Relaxed structures from a DFT study of InP (F-43m) with C on 3.7% of the P sites (7.3×10²⁰ cm⁻³); periodic array of neutral dopants, at the undoped r2SCAN+rVV10 lattice

They can include metastable forms, forms that only their symmetry keeps from distorting, and reference structures, such as a clean host or a free molecule. Many lattices were held, and may come from another functional.

A doped cell (In27CP26), relaxed in r2SCAN on the undoped crystal's lattice:
{"group": "F-43m", "cell": {"a": 17.657}, "sites": [["C", "4c", 0.25, 0.25, 0.25], ["In", "4a", 0, 0, 0], ["In", "16e", 0.1668, 0.1668, 0.6668], ["In", "16e", 0.1769, 0.1769, 0.3231], ["In", "24f", 0, 0, 0.3327], ["In", "48h", 0.0012, 0.1664, 0.1664], ["P", "16e", 0.0833, 0.0833, 0.5833], ["P", "16e", 0.0834, 0.0834, 0.9166], ["P", "24g", 0.0828, 0.25, 0.75], ["P", "48h", 0.0854, 0.0854, 0.2514]]}
